Relaxed structures: Au3Cd2

Films of Au3Cd2 with (001) faces were cut to different thicknesses. Each has the bulk's composition, and bare surfaces. Indices refer to the conventional cell of the ordered crystal (C2/m). On the cubic axes of the simpler crystal in which Cd and Au aren't told apart, (001) is of the type {210}. The in-plane lattice was held at the bulk's, and all atoms relaxed.

The (001) surface of Au3Cd2 (C2/m), 4.7 Å film, relaxed in PBEsol (Quantum ESPRESSO):
5
Lattice="5.0128 -0.0181 0 -1.7025 3.7825 0 0 0 16.7254" pbc="T T F"
Cd 0.618 0.278 6.9
Au 3.172 1.428 6.987
Au 1.175 2.803 8.363
Au 0.88 0.396 9.738
Cd 3.434 1.546 9.825

The (001) surface of Au3Cd2 (C2/m), 9.5 Å film, relaxed in PBEsol (Quantum ESPRESSO):
10
Lattice="5.0128 -0.0181 0 -1.7025 3.7825 0 0 0 21.4576" pbc="T T F"
Au 2.86 1.287 6.803
Cd 0.325 0.146 7.039
Au 0.93 2.693 8.23
Cd 3.56 1.602 9.414
Au 1.104 0.497 10.184
Au 1.988 3.169 11.273
Cd -0.468 2.064 12.043
Au 2.161 0.973 13.227
Cd 2.767 3.52 14.418
Au 0.231 2.378 14.654

The (001) surface of Au3Cd2 (C2/m), 14.2 Å film, relaxed in PBEsol (Quantum ESPRESSO):
15
Lattice="5.0128 -0.0181 0 -1.7025 3.7825 0 0 0 26.1897" pbc="T T F"
Au 2.923 1.316 6.821
Cd 0.384 0.173 7.075
Au 0.998 2.724 8.265
Cd 3.616 1.628 9.436
Au 1.123 0.505 10.191
Au 1.953 3.153 11.208
Cd -0.516 2.042 12.155
Au 1.917 0.863 13.095
Cd 2.646 3.465 14.034
Au 0.178 2.354 14.982
Au 2.71 1.22 15.999
Cd 0.217 0.098 16.754
Au 1.132 2.784 17.925
Cd 3.45 1.553 19.115
Au 0.91 0.41 19.368
